Relaxed structures: Nb3Te4

In Nb3Te4, one Nb atom in 12 was replaced by Zr, Ag or Pb. All runs used one cell of 28 atoms, in which the atoms and the lattice relaxed.

Zr substituting for Nb in Nb3Te4 (P63/m), 1 in 12, relaxed in r2SCAN:
28
Lattice="0 0 7.3767 10.928 0.0187 0 5.48 9.3724 0" pbc="T T T"
Nb 9.461 4.574 0.628
Te 5.423 3.112 0.903
Te 12.109 3.176 0.896
Nb 13.161 5.757 0.936
Te 7.762 6.775 0.886
Nb 10.281 8.461 0.943
Te 13.041 8.8 0.935
Te 3.356 0.616 2.766
Nb 6.136 0.97 2.766
Te 8.758 2.719 2.766
Nb 3.213 3.654 2.766
Zr 6.885 4.808 2.766
Te 10.906 6.202 2.766
Te 4.253 6.253 2.766
Te 5.423 3.112 4.63
Te 12.109 3.176 4.637
Nb 13.161 5.757 4.597
Te 7.762 6.775 4.646
Nb 10.281 8.461 4.59
Te 13.041 8.8 4.597
Nb 9.461 4.574 4.904
Te 3.364 0.6 6.455
Nb 6.119 0.95 6.455
Te 8.676 2.474 6.455
Nb 3.229 3.629 6.455
Nb 7.043 4.743 6.455
Te 4.289 6.201 6.455
Te 11.006 6.345 6.455

Zr substituting for Nb in Nb3Te4 (P63/m), 1 in 12, relaxed in PBEsol:
28
Lattice="0 0 7.2171 10.7456 0.0198 0 5.3897 9.2462 0" pbc="T T T"
Nb 9.297 4.529 0.733
Te 5.345 3.072 0.878
Te 11.866 3.133 0.889
Nb 12.924 5.696 0.911
Te 7.633 6.745 0.867
Nb 10.095 8.309 0.893
Te 12.844 8.646 0.908
Te 3.303 0.63 2.706
Nb 6.056 0.981 2.706
Te 8.606 2.578 2.706
Nb 3.184 3.576 2.706
Zr 6.809 4.74 2.706
Te 10.727 6.138 2.706
Te 4.217 6.158 2.706
Te 5.345 3.072 4.534
Te 11.866 3.133 4.524
Nb 12.924 5.696 4.502
Te 7.633 6.745 4.545
Nb 10.095 8.309 4.52
Te 12.844 8.646 4.504
Nb 9.297 4.529 4.68
Te 3.281 0.628 6.315
Nb 6.027 0.961 6.315
Te 8.534 2.468 6.315
Nb 3.185 3.559 6.315
Nb 6.901 4.71 6.315
Te 4.254 6.113 6.315
Te 10.803 6.223 6.315

Zr substituting for Nb in Nb3Te4 (P63/m), 1 in 12, relaxed in HSE06:
28
Lattice="0 0 7.31 10.8453 0.0319 0 5.45 9.3031 0" pbc="T T T"
Nb 9.39 4.544 0.614
Te 5.384 3.092 0.897
Te 12.015 3.167 0.885
Nb 13.072 5.732 0.926
Te 7.721 6.744 0.874
Nb 10.211 8.404 0.926
Te 12.957 8.738 0.927
Te 3.331 0.618 2.741
Nb 6.097 0.971 2.741
Te 8.694 2.687 2.741
Nb 3.188 3.624 2.741
Zr 6.857 4.782 2.741
Te 4.234 6.205 2.741
Te 10.825 6.16 2.741
Te 5.384 3.092 4.586
Te 12.015 3.167 4.597
Nb 13.072 5.732 4.556
Te 7.721 6.744 4.608
Nb 10.211 8.404 4.556
Te 12.957 8.738 4.556
Nb 9.39 4.544 4.869
Te 3.334 0.609 6.396
Nb 6.076 0.949 6.396
Te 8.601 2.457 6.396
Nb 3.207 3.604 6.396
Nb 6.992 4.718 6.396
Te 4.269 6.156 6.396
Te 10.93 6.307 6.396

Ag substituting for Nb in Nb3Te4 (P63/m), 1 in 12, relaxed in r2SCAN:
28
Lattice="0 0 7.4594 10.9366 0.0724 0 5.5315 9.2959 0" pbc="T T T"
Nb 9.457 4.617 0.689
Te 7.754 6.804 0.844
Te 5.455 3.124 0.915
Te 12.144 3.167 0.898
Te 13.073 8.783 0.939
Nb 13.2 5.751 0.954
Nb 10.324 8.348 0.979
Te 3.347 0.591 2.797
Nb 6.096 0.986 2.797
Te 8.802 2.749 2.797
Nb 3.227 3.561 2.797
Ag 7.258 4.972 2.797
Te 4.264 6.149 2.797
Te 10.941 6.166 2.797
Nb 13.2 5.751 4.64
Nb 10.324 8.348 4.616
Te 5.455 3.124 4.679
Te 12.144 3.167 4.696
Te 13.073 8.783 4.655
Te 7.754 6.804 4.751
Nb 9.457 4.617 4.905
Te 3.342 0.524 6.527
Nb 6.06 0.986 6.527
Te 8.696 2.543 6.527
Nb 3.264 3.536 6.527
Nb 7.077 4.798 6.527
Te 4.294 6.133 6.527
Te 11.075 6.274 6.527

Ag substituting for Nb in Nb3Te4 (P63/m), 1 in 12, relaxed in PBEsol:
28
Lattice="0 0 7.2952 10.7561 0.0265 0 5.4021 9.1483 0" pbc="T T T"
Nb 9.297 4.521 0.727
Te 7.592 6.725 0.817
Te 5.364 3.077 0.916
Te 11.885 3.063 0.881
Nb 12.941 5.625 0.917
Nb 10.104 8.169 0.947
Te 12.848 8.577 0.91
Te 3.287 0.592 2.736
Nb 6.025 0.963 2.736
Te 8.61 2.6 2.736
Nb 3.164 3.485 2.736
Ag 7.131 4.867 2.736
Te 10.74 6.038 2.736
Te 4.201 6.05 2.736
Nb 10.104 8.169 4.524
Te 5.364 3.077 4.556
Te 11.885 3.063 4.591
Nb 12.941 5.625 4.555
Te 12.848 8.577 4.562
Nb 9.297 4.521 4.744
Te 7.592 6.725 4.654
Te 3.271 0.547 6.383
Nb 5.983 0.977 6.383
Te 8.541 2.465 6.383
Nb 3.201 3.47 6.383
Nb 6.907 4.691 6.383
Te 4.242 6.044 6.383
Te 10.851 6.141 6.383

Ag substituting for Nb in Nb3Te4 (P63/m), 1 in 12, relaxed in HSE06:
28
Lattice="0 0 7.4229 10.8503 0.1149 0 5.5244 9.2249 0" pbc="T T T"
Nb 9.386 4.603 0.678
Te 7.725 6.785 0.834
Te 5.421 3.112 0.908
Te 12.052 3.187 0.892
Te 13.021 8.751 0.936
Nb 13.127 5.752 0.954
Nb 10.287 8.302 0.957
Te 3.332 0.586 2.784
Nb 6.063 1.005 2.784
Te 8.734 2.756 2.784
Nb 3.208 3.528 2.784
Ag 7.195 4.976 2.784
Te 4.264 6.092 2.784
Te 10.872 6.144 2.784
Nb 13.127 5.752 4.613
Nb 10.287 8.302 4.61
Te 13.021 8.751 4.631
Te 5.421 3.112 4.659
Te 12.052 3.187 4.675
Te 7.725 6.785 4.733
Nb 9.386 4.603 4.889
Te 3.311 0.525 6.495
Nb 6.02 0.993 6.495
Te 8.624 2.539 6.495
Nb 3.243 3.502 6.495
Nb 7.037 4.795 6.495
Te 4.287 6.079 6.495
Te 11.019 6.252 6.495

Pb substituting for Nb in Nb3Te4 (P63/m), 1 in 12, relaxed in r2SCAN:
28
Lattice="0 0 7.5392 11.2546 0.0739 0 5.6947 9.2849 0" pbc="T T T"
Nb 9.871 4.553 0.608
Te 8.173 6.769 0.777
Te 5.565 3.102 0.876
Te 12.528 3.112 0.902
Nb 13.515 5.714 0.884
Te 13.433 8.805 0.95
Nb 10.68 8.385 0.978
Te 3.52 0.588 2.827
Nb 6.275 0.998 2.827
Te 9.04 2.877 2.827
Nb 3.259 3.558 2.827
Pb 7.001 5.038 2.827
Te 11.28 6.136 2.827
Te 4.104 6.23 2.827
Nb 10.68 8.385 4.676
Te 13.433 8.805 4.705
Te 5.565 3.102 4.779
Te 12.528 3.112 4.753
Nb 13.515 5.714 4.77
Te 8.173 6.769 4.877
Nb 9.871 4.553 5.046
Te 3.532 0.547 6.597
Nb 6.268 0.98 6.597
Te 8.993 2.481 6.597
Nb 3.314 3.541 6.597
Nb 7.411 4.736 6.597
Te 4.354 6.124 6.597
Te 11.408 6.308 6.597

Pb substituting for Nb in Nb3Te4 (P63/m), 1 in 12, relaxed in PBEsol:
28
Lattice="0 0 7.3929 10.9349 0.0617 0 5.5236 9.174 0" pbc="T T T"
Nb 9.559 4.512 0.633
Te 7.887 6.78 0.722
Te 5.412 3.071 0.893
Te 12.12 3.066 0.879
Nb 13.102 5.651 0.885
Nb 10.349 8.253 0.922
Te 13.092 8.645 0.924
Te 3.414 0.594 2.772
Nb 6.152 1 2.772
Te 8.85 2.646 2.772
Nb 3.184 3.488 2.772
Pb 6.986 4.927 2.772
Te 4.061 6.127 2.772
Te 10.912 6.05 2.772
Nb 10.349 8.253 4.623
Te 13.092 8.645 4.62
Te 5.412 3.071 4.652
Te 12.12 3.066 4.665
Nb 13.102 5.651 4.66
Te 7.887 6.78 4.823
Nb 9.559 4.512 4.912
Te 3.386 0.599 6.469
Nb 6.11 0.993 6.469
Te 8.682 2.462 6.469
Nb 3.244 3.489 6.469
Nb 7.07 4.693 6.469
Te 4.271 6.055 6.469
Te 11.055 6.221 6.469

Pb substituting for Nb in Nb3Te4 (P63/m), 1 in 12, relaxed in HSE06:
28
Lattice="0 0 7.4769 11.1804 0.0717 0 5.656 9.1931 0" pbc="T T T"
Nb 9.786 4.513 0.608
Te 8.122 6.719 0.773
Te 5.522 3.07 0.867
Te 12.428 3.076 0.891
Nb 13.44 5.655 0.873
Te 13.357 8.71 0.939
Nb 10.616 8.298 0.973
Te 3.508 0.589 2.804
Nb 6.251 0.991 2.804
Te 8.974 2.824 2.804
Nb 3.224 3.528 2.804
Pb 6.965 4.982 2.804
Te 11.206 6.067 2.804
Te 4.085 6.179 2.804
Nb 10.616 8.298 4.634
Te 5.522 3.07 4.74
Te 12.428 3.076 4.716
Nb 13.44 5.655 4.734
Te 13.357 8.71 4.669
Te 8.122 6.719 4.835
Nb 9.786 4.513 5
Te 3.512 0.532 6.542
Nb 6.236 0.968 6.542
Te 8.911 2.459 6.542
Nb 3.274 3.504 6.542
Nb 7.342 4.704 6.542
Te 4.346 6.055 6.542
Te 11.334 6.242 6.542
